MgZnBi4Se8 (R3m)

MgZnBi4Se8 was modelled from MgMnIn4Se8 (R3m) by replacing Mn by Zn, then replacing In by Bi.

Method
Structure relaxed by HSE06 in our DFT code. Also run on that structure: r2SCAN+D3(BJ) (our DFT code). Relaxed separately: r2SCAN (our DFT code) and the machine-learned potential MACE-MPA-0.

Computing times, on virtual CPUs of a shared AMD EPYC server
Method | k-points | One run
HSE06 (our DFT code) | 4×4×4 | 82 s on 8 CPUs
HSE06 (VASP) | 2×2×2 | not given
r2SCAN (our DFT code) | 4×4×4 | 96 s on 1 CPU
r2SCAN+D3(BJ) (our DFT code) | 4×4×4 | 50 s on 4 CPUs
r2SCAN50 (VASP) | 2×2×2 | not given
MACE-MPA-0 | n/a | under 1 s on 1 CPU
One run is the wall time to compute the 14-atom cell from scratch, at fixed geometry with those k-points, plus any analysis of its bands, orbitals and charges, which differs between methods. Semilocal runs correct the energies, forces and stresses of HSE06 (VASP) for a coarse k-mesh, and a single run's time leaves them out.

Spin-orbit coupling is left out of the properties listed below, though the crystal holds Bi.

Properties
Property | Method and value
Band gap (eV) | HSE06 gives 0.91, r2SCAN gives 0.67, r2SCAN+D3(BJ) gives 0.71
Formation energy (eV/atom) | HSE06 gives −0.484, r2SCAN gives −0.518, MACE-MPA-0 gives −0.457
Volume per atom (Å³) | HSE06 gives 29.27, r2SCAN gives 29.29, MACE-MPA-0 gives 30.02
Harmonic-mean electron mass (m_e) | r2SCAN gives 0.290
Harmonic-mean hole mass (m_e) | r2SCAN gives 0.53

In HSE06 the gap is indirect. r2SCAN50 typically makes a semiconductor's gap 2.2 eV too wide. The hybrid r2SCAN50 in the program VASP disagrees on the band gap, giving 3.00 eV. PBEsol in our DFT code disagrees on the band gap, giving 0.26 eV.

Stability
At 0 K, MACE-MPA-0 finds a vibration that is very soft or unstable.

Structure
Trigonal, R3m (No. 160, hexagonal axes), with a = 8.407 Å, c = 20.081 Å
Mg 3a (0, 0, 0.0006)
Zn 3a (0, 0, 0.3744)
Se 3a (0, 0, 0.1328), 3a (0, 0, 0.6299), 9b (0.0460, 0.5230, 0.1242), 9b (0.3141, 0.1570, 0.3009)
Bi 3a (0, 0, 0.7657), 9b (0.1641, 0.3283, 0.2150)

Mg has 4 Se at 2.65 to 2.66 Å; Zn has 6 Se at 2.68 to 2.72 Å.